Relaxed structures: K4IBrCl2F4

Biaxial strain was applied to K4IBrCl2F4 in the (001) plane. Positive strain is tensile. Indices refer to the conventional cell of the ordered crystal (Amm2). The atoms and the rest of the lattice relaxed, so that the only stress is the imposed one.

K4IBrCl2F4 (Amm2), relaxed in r2SCAN (our DFT code):
{"group": "Amm2", "cell": {"a": 5.41, "b": 5.413, "c": 19.697}, "sites": [["Br", "2a", 0, 0, 0.6048], ["Cl", "2a", 0, 0, 0.718], ["Cl", "2b", 0.5, 0, 0.2421], ["F", "2a", 0, 0, 0.488], ["F", "2a", 0, 0, 0.8638], ["F", "2b", 0.5, 0, 0.3763], ["F", "2b", 0.5, 0, 0.9983], ["I", "2b", 0.5, 0, 0.1199], ["K", "2a", 0, 0, 0.3469], ["K", "2a", 0, 0, 0.9919], ["K", "2b", 0.5, 0, 0.5006], ["K", "2b", 0.5, 0, 0.8462]]}

K4IBrCl2F4 (Amm2), relaxed in rev-vdW-DF2 (CP2K):
{"group": "Amm2", "cell": {"a": 5.43, "b": 5.442, "c": 19.687}, "sites": [["Br", "2a", 0, 0, 0.6105], ["Cl", "2a", 0, 0, 0.7261], ["Cl", "2b", 0.5, 0, 0.2424], ["F", "2a", 0, 0, 0.4903], ["F", "2a", 0, 0, 0.8633], ["F", "2b", 0.5, 0, 0.373], ["F", "2b", 0.5, 0, 0.9925], ["I", "2b", 0.5, 0, 0.1173], ["K", "2a", 0, 0, 0.3452], ["K", "2a", 0, 0, 0.9926], ["K", "2b", 0.5, 0, 0.4992], ["K", "2b", 0.5, 0, 0.8445]]}

K4IBrCl2F4 (Amm2), -1.5% biaxial strain in the (001) plane, relaxed in r2SCAN (our DFT code) (doubtful: two programs disagree under PBEsol):
{"group": "Amm2", "cell": {"a": 5.328, "b": 5.33, "c": 20.129}, "sites": [["Br", "2a", 0, 0, 0.5993], ["Cl", "2a", 0, 0, 0.7097], ["Cl", "2b", 0.5, 0, 0.2454], ["F", "2a", 0, 0, 0.486], ["F", "2a", 0, 0, 0.8639], ["F", "2b", 0.5, 0, 0.0068], ["F", "2b", 0.5, 0, 0.3783], ["I", "2b", 0.5, 0, 0.1256], ["K", "2a", 0, 0, 0.3479], ["K", "2a", 0, 0, 0.9901], ["K", "2b", 0.5, 0, 0.5004], ["K", "2b", 0.5, 0, 0.8434]]}

K4IBrCl2F4 (Amm2), -1.5% biaxial strain in the (001) plane, relaxed in PBEsol (our DFT code) (doubtful: two programs disagree under PBEsol):
{"group": "Amm2", "cell": {"a": 5.319, "b": 5.329, "c": 19.824}, "sites": [["Br", "2a", 0, 0, 0.602], ["Cl", "2a", 0, 0, 0.7144], ["Cl", "2b", 0.5, 0, 0.2451], ["F", "2a", 0, 0, 0.4884], ["F", "2a", 0, 0, 0.8632], ["F", "2b", 0.5, 0, 0.0045], ["F", "2b", 0.5, 0, 0.377], ["I", "2b", 0.5, 0, 0.1234], ["K", "2a", 0, 0, 0.3462], ["K", "2a", 0, 0, 0.9908], ["K", "2b", 0.5, 0, 0.5008], ["K", "2b", 0.5, 0, 0.841]]}

K4IBrCl2F4 (Amm2), -3% biaxial strain in the (001) plane, relaxed in r2SCAN (our DFT code) (doubtful: two programs disagree under PBEsol):
{"group": "Amm2", "cell": {"a": 5.247, "b": 5.249, "c": 20.685}, "sites": [["Br", "2a", 0, 0, 0.5948], ["Cl", "2a", 0, 0, 0.7018], ["Cl", "2b", 0.5, 0, 0.2472], ["F", "2a", 0, 0, 0.4844], ["F", "2a", 0, 0, 0.8654], ["F", "2b", 0.5, 0, 0.0154], ["F", "2b", 0.5, 0, 0.3796], ["I", "2b", 0.5, 0, 0.1302], ["K", "2a", 0, 0, 0.3497], ["K", "2a", 0, 0, 0.9888], ["K", "2b", 0.5, 0, 0.4991], ["K", "2b", 0.5, 0, 0.8403]]}

K4IBrCl2F4 (Amm2), -3% biaxial strain in the (001) plane, relaxed in PBEsol (our DFT code) (doubtful: two programs disagree under PBEsol):
{"group": "Amm2", "cell": {"a": 5.238, "b": 5.248, "c": 20.454}, "sites": [["Br", "2a", 0, 0, 0.5957], ["Cl", "2a", 0, 0, 0.704], ["Cl", "2b", 0.5, 0, 0.2475], ["F", "2a", 0, 0, 0.4859], ["F", "2a", 0, 0, 0.8653], ["F", "2b", 0.5, 0, 0.0145], ["F", "2b", 0.5, 0, 0.3788], ["I", "2b", 0.5, 0, 0.1293], ["K", "2a", 0, 0, 0.3486], ["K", "2a", 0, 0, 0.9894], ["K", "2b", 0.5, 0, 0.4994], ["K", "2b", 0.5, 0, 0.8384]]}

K4IBrCl2F4 (Amm2), -3% biaxial strain in the (001) plane, relaxed in rev-vdW-DF2 (CP2K):
{"group": "Amm2", "cell": {"a": 5.268, "b": 5.278, "c": 20.241}, "sites": [["Br", "2a", 0, 0, 0.6031], ["Cl", "2a", 0, 0, 0.715], ["Cl", "2b", 0.5, 0, 0.2473], ["F", "2a", 0, 0, 0.4884], ["F", "2a", 0, 0, 0.8612], ["F", "2b", 0.5, 0, 0.0041], ["F", "2b", 0.5, 0, 0.3774], ["I", "2b", 0.5, 0, 0.1256], ["K", "2a", 0, 0, 0.3452], ["K", "2a", 0, 0, 0.9883], ["K", "2b", 0.5, 0, 0.5004], ["K", "2b", 0.5, 0, 0.8408]]}

K4IBrCl2F4 (Amm2), -4.5% biaxial strain in the (001) plane, relaxed in r2SCAN (our DFT code):
{"group": "Amm2", "cell": {"a": 5.166, "b": 5.168, "c": 21.153}, "sites": [["Br", "2a", 0, 0, 0.5926], ["Cl", "2a", 0, 0, 0.6968], ["Cl", "2b", 0.5, 0, 0.2477], ["F", "2a", 0, 0, 0.4839], ["F", "2a", 0, 0, 0.8668], ["F", "2b", 0.5, 0, 0.0214], ["F", "2b", 0.5, 0, 0.3803], ["I", "2b", 0.5, 0, 0.133], ["K", "2a", 0, 0, 0.3507], ["K", "2a", 0, 0, 0.9881], ["K", "2b", 0.5, 0, 0.4978], ["K", "2b", 0.5, 0, 0.8377]]}

K4IBrCl2F4 (Amm2), -4.5% biaxial strain in the (001) plane, relaxed in PBEsol (our DFT code):
{"group": "Amm2", "cell": {"a": 5.157, "b": 5.167, "c": 20.918}, "sites": [["Br", "2a", 0, 0, 0.5927], ["Cl", "2a", 0, 0, 0.6981], ["Cl", "2b", 0.5, 0, 0.2481], ["F", "2a", 0, 0, 0.4848], ["F", "2a", 0, 0, 0.867], ["F", "2b", 0.5, 0, 0.0203], ["F", "2b", 0.5, 0, 0.3796], ["I", "2b", 0.5, 0, 0.1322], ["K", "2a", 0, 0, 0.3498], ["K", "2a", 0, 0, 0.9886], ["K", "2b", 0.5, 0, 0.4981], ["K", "2b", 0.5, 0, 0.8375]]}

K4IBrCl2F4 (Amm2), -4.5% biaxial strain in the (001) plane, relaxed in rev-vdW-DF2 (CP2K):
{"group": "Amm2", "cell": {"a": 5.186, "b": 5.197, "c": 20.718}, "sites": [["Br", "2a", 0, 0, 0.5986], ["Cl", "2a", 0, 0, 0.7076], ["Cl", "2b", 0.5, 0, 0.2492], ["F", "2a", 0, 0, 0.4867], ["F", "2a", 0, 0, 0.8626], ["F", "2b", 0.5, 0, 0.0115], ["F", "2b", 0.5, 0, 0.3784], ["I", "2b", 0.5, 0, 0.1302], ["K", "2a", 0, 0, 0.3467], ["K", "2a", 0, 0, 0.9873], ["K", "2b", 0.5, 0, 0.4991], ["K", "2b", 0.5, 0, 0.8388]]}

K4IBrCl2F4 (Amm2), -4.5% biaxial strain in the (001) plane, other dimensions held, relaxed in r2SCAN (our DFT code):
{"group": "Amm2", "cell": {"a": 5.166, "b": 5.168, "c": 19.704}, "sites": [["Br", "2a", 0, 0, 0.6008], ["Cl", "2a", 0, 0, 0.7133], ["Cl", "2b", 0.5, 0, 0.2474], ["F", "2a", 0, 0, 0.4848], ["F", "2a", 0, 0, 0.8613], ["F", "2b", 0.5, 0, 0.0043], ["F", "2b", 0.5, 0, 0.3789], ["I", "2b", 0.5, 0, 0.126], ["K", "2a", 0, 0, 0.3451], ["K", "2a", 0, 0, 0.9891], ["K", "2b", 0.5, 0, 0.502], ["K", "2b", 0.5, 0, 0.8439]]}

K4IBrCl2F4 (Amm2), -4.5% biaxial strain in the (001) plane, other dimensions held, relaxed in PBEsol (our DFT code):
{"group": "Amm2", "cell": {"a": 5.157, "b": 5.167, "c": 19.436}, "sites": [["Br", "2a", 0, 0, 0.603], ["Cl", "2a", 0, 0, 0.7173], ["Cl", "2b", 0.5, 0, 0.2469], ["F", "2a", 0, 0, 0.4869], ["F", "2a", 0, 0, 0.8611], ["F", "2b", 0.5, 0, 0.002], ["F", "2b", 0.5, 0, 0.3776], ["I", "2b", 0.5, 0, 0.1238], ["K", "2a", 0, 0, 0.344], ["K", "2a", 0, 0, 0.9902], ["K", "2b", 0.5, 0, 0.5022], ["K", "2b", 0.5, 0, 0.8419]]}

K4IBrCl2F4 (Amm2), -4.5% biaxial strain in the (001) plane, other dimensions held, relaxed in rev-vdW-DF2 (CP2K):
{"group": "Amm2", "cell": {"a": 5.186, "b": 5.197, "c": 19.678}, "sites": [["Br", "2a", 0, 0, 0.6058], ["Cl", "2a", 0, 0, 0.7207], ["Cl", "2b", 0.5, 0, 0.247], ["F", "2a", 0, 0, 0.4872], ["F", "2a", 0, 0, 0.8604], ["F", "2b", 0.5, 0, 0.377], ["F", "2b", 0.5, 0, 0.9975], ["I", "2b", 0.5, 0, 0.1228], ["K", "2a", 0, 0, 0.3438], ["K", "2a", 0, 0, 0.9894], ["K", "2b", 0.5, 0, 0.5016], ["K", "2b", 0.5, 0, 0.8436]]}
